Relaxed structures: YB2

In YB2, every B atom was replaced by Si or Ga. Each began in the structure of YB2, and the atoms and the lattice relaxed within its symmetry.

YB2 (P6/mmm), relaxed in rSCAN (GPAW):
{"group": "P6/mmm", "cell": {"a": 3.292, "c": 3.853}, "sites": [["B", "2d", "1/3", "2/3", 0.5], ["Y", "1a", 0, 0, 0]]}

YB2 (P6/mmm), relaxed in PBE (CP2K):
{"group": "P6/mmm", "cell": {"a": 3.302, "c": 3.857}, "sites": [["B", "2d", "1/3", "2/3", 0.5], ["Y", "1a", 0, 0, 0]]}

YSi2 (P6/mmm), relaxed in WC (ABINIT):
{"group": "P6/mmm", "cell": {"a": 4.071, "c": 3.902}, "sites": [["Si", "2d", "1/3", "2/3", 0.5], ["Y", "1a", 0, 0, 0]]}

YSi2 (P6/mmm), relaxed in rSCAN (GPAW):
{"group": "P6/mmm", "cell": {"a": 4.065, "c": 3.989}, "sites": [["Si", "2d", "1/3", "2/3", 0.5], ["Y", "1a", 0, 0, 0]]}

YGa2 (P6/mmm), relaxed in WC (ABINIT):
{"group": "P6/mmm", "cell": {"a": 4.166, "c": 4.046}, "sites": [["Ga", "2d", "1/3", "2/3", 0.5], ["Y", "1a", 0, 0, 0]]}

YGa2 (P6/mmm), relaxed in rSCAN (GPAW):
{"group": "P6/mmm", "cell": {"a": 4.182, "c": 4.127}, "sites": [["Ga", "2d", "1/3", "2/3", 0.5], ["Y", "1a", 0, 0, 0]]}
